Relaxed structures: SrPb3

In SrPb3, a fraction x of the Sr atoms was replaced by Ca. Every composition used one cell of 16 atoms with 4 of these sites, and the atoms and the lattice relaxed.

Sr3CaPb12 (Im-3m), unstable to distortion according to a learned potential, relaxed in PBE (Quantum ESPRESSO):
{"group": "Im-3m", "cell": {"a": 10.064}, "sites": [["Ca", "2a", 0, 0, 0], ["Pb", "24h", 0, 0.2474, 0.2474], ["Sr", "6b", 0, 0, 0.5]]}

SrCaPb6 (P4/mmm), relaxed in r2SCAN (VASP):
{"group": "P4/mmm", "cell": {"a": 7.028, "c": 4.972}, "sites": [["Ca", "1a", 0, 0, 0], ["Pb", "2f", 0, 0.5, 0], ["Pb", "4k", 0.2435, 0.2435, 0.5], ["Sr", "1c", 0.5, 0.5, 0]]}

SrCaPb6 (P4/mmm), relaxed in PBE (Quantum ESPRESSO):
{"group": "P4/mmm", "cell": {"a": 7.089, "c": 5.005}, "sites": [["Ca", "1a", 0, 0, 0], ["Pb", "2f", 0, 0.5, 0], ["Pb", "4k", 0.2446, 0.2446, 0.5], ["Sr", "1c", 0.5, 0.5, 0]]}
